Crystal record: Ca2LaIn9 (I4/mmm)

This crystal was modelled from Ca2LaIn9 (P4/mmm) by rearranging the Ca and La atoms into a pattern of space group I4/mmm.

We optimised the atoms and lattice with plane-wave r2SCAN in our DFT code, keeping the symmetry. For comparison we relaxed it with PBEsol (our DFT code) and the machine-learned potential MACE-MPA-0.

Computing times, on virtual CPUs of a shared AMD EPYC server
Method | k-points | One run
r2SCAN (our DFT code) | 5×5×5 | 2.7 min on 2 CPUs
r2SCAN (VASP) | 5×5×5 | not given
PBEsol (our DFT code) | 5×5×5 | 76 s on 2 CPUs
r2SCAN+SOC (our DFT code) | 5×5×5 | 98 s on 12 CPUs
mTASK (VASP) | 5×5×5 | not given
HSE06 (our DFT code) | 5×5×5 | 2.4 min on 16 CPUs
MACE-MPA-0 | n/a | under 1 s on 1 CPU
One run is the wall time to compute the 24-atom cell from scratch, at fixed geometry with those k-points, plus any analysis of its bands, orbitals and charges, which differs between methods.

The density of states is a broadened average over interpolated bands, and can be 20% or more from the value at the Fermi level itself. The k-mesh alone can make changes of about 3% in the density of states, so its trend here is hardly resolved.

Property | r2SCAN | PBEsol | MACE-MPA-0
Formation energy (eV/atom) | −0.459 | −0.410 | −0.381
Volume per atom (Å³) | 26.18 | 25.30 | 26.94
Bulk modulus (GPa) | n/a | 49 | 35
Density of states within 0.4 eV of E_F (states/eV per atom) | 0.49 | 0.51 | n/a

It has no band gap in r2SCAN. It has none in HSE06 either.

At 0 K, PBEsol finds no imaginary vibration at the zone centre. In r2SCAN another ordering, of space group P4/mmm, lies 4 meV/atom lower.

data_Ca2LaIn9
_symmetry_space_group_name_H-M 'I4/mmm'
_symmetry_Int_Tables_number 139
_cell_length_a 6.687
_cell_length_b 6.687
_cell_length_c 28.104
_cell_angle_alpha 90
_cell_angle_beta 90
_cell_angle_gamma 90
loop_
_atom_site_label
_atom_site_fract_x
_atom_site_fract_y
_atom_site_fract_z
Ca1 0 0 0
Ca2 0 0 0.5
Ca3 0 0 0.1664
La1 0 0 0.3345
In1 0 0.5 0.167
In2 0.2467 0.2467 0.0818
In3 0 0.5 0
In4 0.25 0.25 0.25